Relaxed structures: LaLuAl2O6

In LaLuAl2O6, every Lu atom was replaced by Sc, Fe or Bi. Each began in the structure of LaLuAl2O6, and the atoms and the lattice relaxed within its symmetry.

LaBiAl2O6 (P-3m1), held on the lattice of LaLuAl2O6, relaxed in PBE (VASP):
{"group": "P-3m1", "cell": {"a": 3.559, "c": 11.434}, "sites": [["Al", "2d", "1/3", "2/3", 0.2501], ["Bi", "1a", 0, 0, 0], ["La", "1b", 0, 0, 0.5], ["O", "2c", 0, 0, 0.2507], ["O", "2d", "1/3", "2/3", 0.0957], ["O", "2d", "1/3", "2/3", 0.404]]}
